Relaxed structures: Pb3Zr2TiO9

In Pb3Zr2TiO9, one Zr atom in 6 was replaced by In, Sn or Bi. All runs used one cell of 45 atoms, in which the atoms and the lattice relaxed.

Pb3Zr2TiO9 (Cm), relaxed in r2SCAN:
{"group": "Cm", "cell": {"a": 5.762, "b": 17.285, "c": 4.227, "beta": 90.83}, "sites": [["O", "2a", 0.4279, 0, 0.1042], ["O", "4b", 0.1619, 0.2567, 0.5981], ["O", "4b", 0.168, 0.4202, 0.6059], ["O", "4b", 0.1893, 0.0788, 0.6063], ["O", "4b", 0.4094, 0.3401, 0.0698], ["Pb", "2a", 0.4638, 0.5, 0.9748], ["Pb", "4b", 0.477, 0.1576, 0.986], ["Ti", "2a", 0.4393, 0, 0.523], ["Zr", "4b", 0.4432, 0.334, 0.5426]]}

Pb3Zr2TiO9 (Cm), relaxed in PBEsol:
{"group": "Cm", "cell": {"a": 5.736, "b": 17.214, "c": 4.195, "beta": 90.79}, "sites": [["O", "2a", 0.429, 0, 0.0992], ["O", "4b", 0.1614, 0.257, 0.5982], ["O", "4b", 0.1696, 0.4205, 0.6038], ["O", "4b", 0.1911, 0.0791, 0.6047], ["O", "4b", 0.4103, 0.3406, 0.0687], ["Pb", "2a", 0.4604, 0.5, 0.9778], ["Pb", "4b", 0.4744, 0.1572, 0.9896], ["Ti", "2a", 0.4394, 0, 0.5231], ["Zr", "4b", 0.4431, 0.3341, 0.5445]]}

Pb3Zr2TiO9 (Cm), relaxed in r2SCAN+rVV10:
{"group": "Cm", "cell": {"a": 5.745, "b": 17.247, "c": 4.196, "beta": 90.66}, "sites": [["O", "2a", 0.4293, 0, 0.0997], ["O", "4b", 0.1612, 0.2571, 0.5973], ["O", "4b", 0.1688, 0.4203, 0.6043], ["O", "4b", 0.1904, 0.0789, 0.6049], ["O", "4b", 0.4091, 0.3404, 0.0679], ["Pb", "2a", 0.4617, 0.5, 0.9787], ["Pb", "4b", 0.4755, 0.1573, 0.9903], ["Ti", "2a", 0.4398, 0, 0.5236], ["Zr", "4b", 0.4438, 0.334, 0.544]]}

In substituting for Zr in Pb3Zr2TiO9 (Cm), 1 in 6, relaxed in r2SCAN:
45
Lattice="-5.7867 0.0138 4.2658 2.8048 -8.583 4.3103 2.7854 8.5913 4.3401" pbc="T T T"
Zr 0.321 -2.819 1.991
Zr 0.296 2.86 2.045
Ti -2.536 0.025 2.073
O -2.612 0.066 3.83
O 0.445 -2.745 3.975
O 0.385 2.771 4.025
Pb 0.048 -5.782 4.384
Pb -2.681 -2.786 4.433
Pb -5.476 0.117 4.445
Pb -2.837 2.739 4.381
Pb 0.269 0.017 4.469
Pb 0.167 5.926 4.457
O -1.049 -4.329 5.927
O -3.942 -1.356 5.922
O -1.21 -1.379 5.927
O 1.711 -7.263 6.031
O 1.822 -4.193 6.025
O 1.763 -1.344 5.972
O -1.182 1.338 6.005
O -3.935 1.357 6.019
O 1.791 1.359 5.954
O -3.899 4.195 6.007
O 1.82 4.201 6.029
O 1.595 7.197 6.038
O -1.027 4.439 6.076
In -2.606 -5.738 6.282
Zr 0.262 -2.829 6.324
Ti -2.587 0.002 6.349
Zr 0.225 2.86 6.257
Zr -2.624 5.771 6.303
Ti 3.145 0.014 6.372
O -2.61 -0.092 8.107
O 3.159 -0.002 8.136
O 0.408 2.716 8.25
O 0.319 -2.776 8.3
O -2.603 5.875 8.284
O -2.417 -5.965 8.353
Pb -2.768 -2.657 8.696
Pb 0.2 0.099 8.769
Pb -2.708 2.828 8.766
O -1.268 1.336 10.202
O 1.754 1.375 10.242
O -1.178 4.391 10.209
O -1.311 -1.389 10.256
O 1.685 -1.315 10.271

In substituting for Zr in Pb3Zr2TiO9 (Cm), 1 in 6, relaxed in PBEsol:
45
Lattice="-5.7638 0.0119 4.227 2.7957 -8.5531 4.2774 2.7795 8.5608 4.3038" pbc="T T T"
Zr 0.322 -2.808 1.966
Zr 0.297 2.846 2.014
Ti -2.528 0.024 2.061
O -2.607 0.075 3.824
O 0.45 -2.723 3.949
O 0.376 2.755 3.996
Pb 0.073 -5.769 4.342
Pb -2.8 2.716 4.339
Pb -2.641 -2.785 4.38
Pb 0.285 0.017 4.413
Pb -5.452 0.096 4.393
Pb 0.188 5.9 4.413
O -1.055 -4.295 5.858
O -3.925 -1.356 5.872
O -1.202 -1.373 5.875
O 1.759 -1.338 5.942
O 1.783 1.352 5.913
O 1.7 -7.237 5.992
O 1.805 -4.188 5.965
O -1.185 1.34 5.959
O -3.924 1.351 5.988
O -3.884 4.18 5.961
O 1.808 4.194 5.976
O -1.023 4.421 6.033
O 1.591 7.172 6.008
In -2.594 -5.72 6.22
Zr 0.23 2.845 6.2
Zr -2.61 5.752 6.24
Zr 0.269 -2.814 6.264
Ti -2.578 0 6.289
Ti 3.138 0.014 6.321
O -2.602 -0.105 8.055
O 3.165 -0.002 8.092
O 0.315 -2.767 8.241
O 0.408 2.692 8.187
O -2.616 5.875 8.221
O -2.409 -5.952 8.288
Pb -2.739 -2.643 8.608
Pb 0.214 0.096 8.678
Pb -2.687 2.814 8.669
O -1.265 1.329 10.109
O -1.18 4.367 10.102
O -1.305 -1.387 10.172
O 1.681 -1.309 10.198
O 1.757 1.37 10.162

In substituting for Zr in Pb3Zr2TiO9 (Cm), 1 in 6, relaxed in r2SCAN+rVV10:
45
Lattice="-5.777 0.0116 4.2053 2.8053 -8.582 4.2607 2.787 8.5868 4.2826" pbc="T T T"
Zr 0.313 -2.825 1.955
Ti -2.534 0.021 2.04
Zr 0.296 2.86 1.995
O -2.605 0.063 3.807
O 0.456 -2.739 3.943
O 0.405 2.764 3.981
Pb 0.057 -5.793 4.308
Pb -2.687 -2.777 4.349
Pb -2.828 2.728 4.283
Pb 0.278 0.019 4.388
Pb -5.468 0.098 4.36
Pb 0.156 5.934 4.366
O -1.028 -4.344 5.862
O 1.837 -4.183 5.948
O -1.211 -1.383 5.862
O -3.942 -1.349 5.851
O 1.768 -1.344 5.909
O -1.176 1.337 5.934
O -3.925 1.359 5.943
O 1.79 1.352 5.895
O -3.876 4.18 5.928
O 1.714 -7.266 5.965
O 1.841 4.176 5.972
O -1.004 4.45 6.015
O 1.595 7.19 5.971
In -2.604 -5.737 6.179
Zr 0.261 -2.83 6.223
Zr 0.224 2.859 6.174
Zr -2.622 5.765 6.202
Ti -2.585 0.006 6.255
Ti 3.144 0.008 6.291
O -2.61 -0.081 8.024
O 3.16 -0.017 8.064
O -2.406 -5.961 8.244
O 0.348 -2.778 8.207
O 0.415 2.706 8.166
O -2.591 5.885 8.187
Pb -2.766 -2.655 8.549
Pb 0.206 0.095 8.635
Pb -2.715 2.795 8.623
O -1.304 -1.395 10.127
O -1.262 1.327 10.081
O 1.764 1.369 10.123
O -1.153 4.406 10.078
O 1.69 -1.316 10.152

Sn substituting for Zr in Pb3Zr2TiO9 (Cm), 1 in 6, relaxed in r2SCAN:
45
Lattice="-5.8302 -0.0099 4.1843 2.7906 -8.6262 4.2288 2.8085 8.6243 4.2132" pbc="T T T"
Zr 0.291 -2.862 1.923
Zr 0.311 2.857 1.945
Ti -2.563 -0.017 1.989
O -2.537 0.028 3.757
O 0.452 -2.746 3.927
O 0.395 2.778 3.926
Pb -2.859 2.699 4.2
Pb 0.144 -5.934 4.271
Pb -2.828 -2.784 4.267
Pb -5.612 0.034 4.256
Pb 0.118 -0.003 4.32
Pb 0.062 5.876 4.268
O 1.654 -7.249 5.856
O -1.068 -4.431 5.933
O -3.924 -4.234 5.905
O 1.808 -4.23 5.869
O -3.936 -1.4 5.867
O -1.188 -1.358 5.872
O 1.816 -1.392 5.907
O -3.969 1.36 5.852
O -1.199 1.353 5.891
O 1.798 1.379 5.888
O 1.832 4.203 5.916
O -1.023 4.444 5.915
O 1.685 7.27 5.888
Sn -2.623 -5.785 6.063
Zr 0.205 -2.876 6.135
Zr 0.214 2.856 6.14
Zr -2.661 5.751 6.117
Ti -2.645 -0.01 6.22
Ti 3.11 -0.015 6.222
O -2.618 -0.007 7.992
O 3.165 0.019 7.995
O -2.502 -5.924 8.077
O 0.383 -2.78 8.131
O -2.493 5.839 8.117
O 0.318 2.807 8.157
Pb -2.917 -2.775 8.436
Pb 0.055 -0.015 8.515
Pb -2.814 2.71 8.517
O -1.27 1.392 10.045
O -1.148 -4.419 10.091
O 1.718 -1.37 10.079
O -1.253 -1.344 10.075
O 1.708 1.386 10.056

Sn substituting for Zr in Pb3Zr2TiO9 (Cm), 1 in 6, relaxed in PBEsol:
45
Lattice="-5.8032 -0.0088 4.1545 2.7818 -8.5945 4.2022 2.7975 8.5926 4.1882" pbc="T T T"
Zr 0.293 -2.851 1.906
Zr 0.31 2.846 1.918
Ti -2.55 -0.016 1.978
O -2.538 0.025 3.752
O 0.441 -2.717 3.906
O 0.396 2.766 3.901
Pb 0.155 -5.911 4.233
Pb -2.796 -2.765 4.226
Pb -5.56 0.029 4.224
Pb -2.813 2.684 4.173
Pb 0.084 5.862 4.229
Pb 0.151 -0.007 4.281
O 1.642 -7.222 5.835
O 1.807 -4.208 5.827
O -3.932 -1.385 5.827
O -1.192 -1.356 5.838
O -3.956 1.354 5.825
O -1.049 -4.419 5.896
O -3.9 -4.203 5.88
O 1.8 -1.38 5.876
O -1.207 1.358 5.852
O 1.777 1.367 5.855
O 1.827 4.184 5.876
O -1.017 4.428 5.869
O 1.668 7.235 5.857
Sn -2.612 -5.765 6.026
Zr 0.213 -2.86 6.089
Zr 0.218 2.844 6.093
Zr -2.644 5.732 6.07
Ti -2.63 -0.01 6.175
Ti 3.103 -0.011 6.185
O -2.496 -5.918 8.039
O -2.614 -0.009 7.954
O 3.149 0.014 7.963
O 0.379 -2.754 8.082
O 0.313 2.8 8.102
O -2.485 5.822 8.067
Pb -2.878 -2.747 8.37
Pb 0.083 -0.021 8.449
Pb -2.8 2.696 8.436
O -1.133 -4.407 10.02
O 1.706 -1.363 10.021
O -1.256 -1.348 10.011
O -1.277 1.385 9.983
O 1.697 1.367 9.989

Sn substituting for Zr in Pb3Zr2TiO9 (Cm), 1 in 6, relaxed in r2SCAN+rVV10:
45
Lattice="-5.8095 -0.0108 4.1455 2.7879 -8.608 4.2015 2.8081 8.6066 4.1855" pbc="T T T"
Zr 0.29 -2.86 1.903
Zr 0.309 2.85 1.916
Ti -2.557 -0.017 1.969
O -2.529 0.024 3.745
O 0.456 -2.73 3.906
O 0.405 2.767 3.901
Pb 0.148 -5.93 4.219
Pb -2.805 -2.778 4.217
Pb -5.588 0.024 4.199
Pb -2.826 2.687 4.154
Pb 0.077 5.868 4.216
Pb 0.128 -0.006 4.265
O 1.651 -7.235 5.824
O 1.813 -4.215 5.831
O -3.92 -1.398 5.827
O -1.18 -1.351 5.834
O -3.952 1.356 5.809
O -1.197 1.354 5.847
O -1.059 -4.425 5.896
O -3.901 -4.219 5.87
O 1.818 -1.389 5.874
O 1.798 1.376 5.856
O 1.837 4.189 5.876
O -1.01 4.438 5.869
O 1.688 7.255 5.851
Sn -2.613 -5.773 6.019
Zr 0.209 -2.87 6.084
Zr 0.22 2.849 6.088
Zr -2.647 5.738 6.061
Ti -2.634 -0.012 6.166
Ti 3.107 -0.015 6.177
O -2.605 -0.002 7.947
O -2.492 -5.911 8.026
O 3.162 0.019 7.959
O 0.396 -2.765 8.079
O 0.329 2.8 8.103
O -2.469 5.833 8.06
Pb -2.89 -2.77 8.351
Pb 0.073 -0.014 8.435
Pb -2.795 2.692 8.427
O -1.129 -4.414 10.016
O 1.726 -1.368 10.013
O -1.237 -1.338 10.006
O -1.258 1.391 9.98
O 1.712 1.381 9.994

Bi substituting for Zr in Pb3Zr2TiO9 (Cm), 1 in 6, spin-polarized, relaxed in r2SCAN:
45
Lattice="-5.8345 0.0033 4.2323 2.8174 -8.686 4.2829 2.8139 8.6887 4.2916" pbc="T T T"
Zr 0.274 -2.873 1.968
Ti -2.543 0.003 2.03
Zr 0.279 2.894 1.989
O -2.578 0.025 3.793
O 0.445 -2.777 3.963
O 0.459 2.783 3.994
Pb 0.068 -5.956 4.305
Pb -2.814 -2.658 4.301
Pb 0.053 5.968 4.342
Pb -5.562 -0.015 4.401
Pb 0.183 -0.001 4.425
Pb -2.806 2.775 4.388
O -0.926 -4.501 5.945
O -3.853 -4.033 5.949
O -1.231 -1.403 5.935
O 1.77 -1.383 5.945
O -4.017 -1.305 5.872
O 1.786 1.357 5.93
O 1.704 -7.318 5.982
O 1.889 -4.192 6.021
O -3.931 1.416 5.99
O -1.181 1.359 5.977
O -3.883 4.211 6.037
O 1.888 4.207 5.988
O -1.027 4.464 5.983
O 1.67 7.319 5.965
Bi -2.662 -5.794 6.208
Zr 0.239 -2.873 6.233
Zr 0.229 2.891 6.21
Zr -2.661 5.81 6.237
Ti -2.641 0.007 6.303
Ti 3.123 -0.028 6.315
O -2.66 -0.061 8.059
O 3.165 -0.025 8.075
O 0.373 -2.792 8.235
O 0.448 2.81 8.199
O -2.527 5.961 8.223
O -2.401 -5.886 8.34
Pb -2.934 2.703 8.543
Pb -2.875 -2.728 8.589
Pb 0.121 -0.043 8.657
O -1.321 1.278 10.087
O 1.773 1.338 10.126
O -1.299 -1.422 10.176
O 1.73 -1.376 10.214

Bi substituting for Zr in Pb3Zr2TiO9 (Cm), 1 in 6, spin-polarized, relaxed in PBEsol:
45
Lattice="-5.8106 -0.0003 4.1911 2.8074 -8.6618 4.2508 2.807 8.6601 4.2487" pbc="T T T"
Zr 0.271 -2.863 1.939
Ti -2.539 -0.001 2.009
Zr 0.277 2.886 1.957
O -2.579 0.032 3.782
O 0.443 -2.747 3.938
O 0.444 2.766 3.96
Pb -2.801 -2.635 4.236
Pb -5.544 -0.016 4.338
Pb -2.773 2.749 4.335
Pb 0.065 5.943 4.279
Pb 0.19 -0.01 4.37
O -4.012 -1.291 5.826
O 1.683 -7.292 5.943
O -0.887 -4.516 5.914
O -3.806 -3.978 5.927
O -1.235 -1.408 5.89
O 1.761 -1.377 5.917
O 1.774 1.346 5.885
O -1.179 1.353 5.938
O 1.895 4.184 5.928
O -1.018 4.449 5.921
O 1.659 7.292 5.922
O 1.894 -4.172 5.963
O -3.911 1.418 5.972
O -3.869 4.196 5.98
Bi -2.653 -5.779 6.137
Zr 0.235 2.877 6.141
Zr 0.24 -2.868 6.164
Ti -2.635 0.001 6.246
Zr -2.647 5.788 6.163
Ti 3.112 -0.029 6.256
O -2.657 -0.081 8.013
O 3.169 -0.017 8.026
O 0.45 2.811 8.125
O 0.371 -2.776 8.17
O -2.513 5.943 8.153
O -2.382 -5.931 8.272
Pb -2.913 2.665 8.424
Pb -2.853 -2.714 8.487
Pb 2.891 2.698 8.502
Pb 0.13 -0.064 8.556
O -1.325 1.276 9.976
O 1.755 1.309 10.025
O -1.288 -1.418 10.093
O 1.727 -1.381 10.136

Bi substituting for Zr in Pb3Zr2TiO9 (Cm), 1 in 6, spin-polarized, relaxed in r2SCAN+rVV10:
45
Lattice="-5.8059 0.0021 4.1824 2.8159 -8.6681 4.2518 2.8148 8.6707 4.2587" pbc="T T T"
Zr 0.273 -2.866 1.943
Ti -2.536 0.005 2.001
Zr 0.28 2.888 1.966
O -2.574 0.032 3.773
O 0.452 -2.762 3.941
O 0.466 2.771 3.969
Pb -2.788 -2.649 4.235
Pb 0.086 -5.947 4.252
Pb -5.525 -0.02 4.324
Pb -2.774 2.762 4.32
Pb 0.076 5.961 4.284
Pb 0.207 -0.005 4.369
O -4.003 -1.296 5.815
O 1.702 -7.3 5.935
O -0.905 -4.51 5.903
O -3.81 -4.003 5.898
O -1.229 -1.409 5.885
O 1.767 -1.377 5.912
O -3.905 1.416 5.943
O -1.165 1.351 5.936
O 1.791 1.354 5.891
O 1.904 4.189 5.943
O -1.003 4.463 5.934
O 1.668 7.303 5.921
O 1.898 -4.179 5.97
O -3.854 4.194 5.985
Bi -2.651 -5.783 6.141
Zr 0.245 -2.871 6.171
Ti -2.625 0.005 6.238
Zr 0.24 2.884 6.152
Zr -2.641 5.795 6.165
Ti 3.121 -0.028 6.264
O -2.652 -0.07 8.003
O 3.166 -0.022 8.034
O 0.464 2.808 8.142
O 0.385 -2.789 8.176
O -2.5 5.953 8.155
O -2.358 -5.888 8.263
Pb -2.896 2.69 8.435
Pb -2.835 -2.715 8.485
Pb 0.154 -0.042 8.557
O -1.295 1.268 9.988
O 1.779 1.336 10.044
O -1.284 -1.424 10.093
O 1.739 -1.368 10.132
